In4SnC2S (P-6m2)

In4SnC2S was derived from Sc4SnC2Se (P-6m2) by replacing Sc by In, then replacing Se by S.

We optimised the atoms and lattice with plane-wave r2SCAN in VASP, keeping the symmetry. For comparison we relaxed it with PBEsol (GPAW), the machine-learned potential PET-MAD-S 1.6 and TM (VASP).

Computing times, on virtual CPUs of a shared Intel Xeon server
Method | k-points | One run
r2SCAN (VASP) | 13×13×3 | not given
r2SCAN (GPAW) | 13×13×3 | 2.2 min on 8 CPUs
PBEsol (GPAW) | 13×13×3 | 2 min on 2 CPUs
TPSS (VASP) | 13×13×3 | not given
TM (VASP) | 13×13×3 | not given
PET-MAD-S 1.6 | n/a | under 1 s on 1 CPU
One run is the wall time to compute the 8-atom cell from scratch, at fixed geometry with those k-points, plus any analysis of its bands, orbitals and charges, which differs between methods.

The formation energy's elemental references include diamond-cubic C and the S8 molecule. TM is Tao and Mo's meta-GGA, which comes from an expansion of the density matrix. The density of states is a broadened average over interpolated bands, and can be 20% or more from the value at the Fermi level itself.

The crystal is hexagonal (P-6m2). Its primitive cell in extended XYZ format, in Å:
8
Lattice="3.551 0 0 -1.7755 3.0753 0 0 0 13.5425" pbc="T T T"
C 1.776 1.025 3.702
C 1.776 1.025 9.84
In 0 0 4.929
In 0 0 8.613
In 0 2.05 2.49
In 0 2.05 11.053
S 0 2.05 6.771
Sn 0 0 0

Property | Method and value
Formation energy (eV/atom) | r2SCAN gives 0.436, PBEsol gives 0.497, PET-MAD-S 1.6 gives 0.458, TM gives 0.401
Volume per atom (Å³) | r2SCAN gives 18.49, PBEsol gives 18.01, PET-MAD-S 1.6 gives 18.46, TM gives 18.03
Density of states at E_F (states/eV per atom) | r2SCAN gives 0.17, PBEsol gives 0.22, TM gives 0.19

It has no band gap in r2SCAN.

At 0 K, PET-MAD-S 1.6 finds it unstable, with imaginary vibration at the zone centre (down to 35i cm⁻¹). In r2SCAN it is unstable against its elements.